Relaxed structures: YSc

Biaxial strain was applied to YSc in the (0001) plane. Positive strain is tensile. The atoms and the rest of the lattice relaxed, so that the only stress is the imposed one.

YSc (P-6m2), -2.4% biaxial strain in the (0001) plane, relaxed in PBEsol (Quantum ESPRESSO):
{"group": "P-6m2", "cell": {"a": 3.363, "c": 5.402}, "sites": [["Sc", "1b", 0, 0, 0.5], ["Y", "1e", "2/3", "1/3", 0]]}

YSc (P-6m2), -1.2% biaxial strain in the (0001) plane, relaxed in PBEsol (Quantum ESPRESSO):
{"group": "P-6m2", "cell": {"a": 3.405, "c": 5.364}, "sites": [["Sc", "1b", 0, 0, 0.5], ["Y", "1e", "2/3", "1/3", 0]]}

YSc (P-6m2), +1.2% biaxial strain in the (0001) plane, relaxed in PBEsol (Quantum ESPRESSO):
{"group": "P-6m2", "cell": {"a": 3.487, "c": 5.291}, "sites": [["Sc", "1b", 0, 0, 0.5], ["Y", "1e", "2/3", "1/3", 0]]}

YSc (P-6m2), +2.4% biaxial strain in the (0001) plane, relaxed in PBEsol (Quantum ESPRESSO):
{"group": "P-6m2", "cell": {"a": 3.529, "c": 5.257}, "sites": [["Sc", "1b", 0, 0, 0.5], ["Y", "1e", "2/3", "1/3", 0]]}

YSc (P-6m2), +2.4% biaxial strain in the (0001) plane, other dimensions held, relaxed in PBEsol (Quantum ESPRESSO):
{"group": "P-6m2", "cell": {"a": 3.529, "c": 5.328}, "sites": [["Sc", "1b", 0, 0, 0.5], ["Y", "1e", "2/3", "1/3", 0]]}
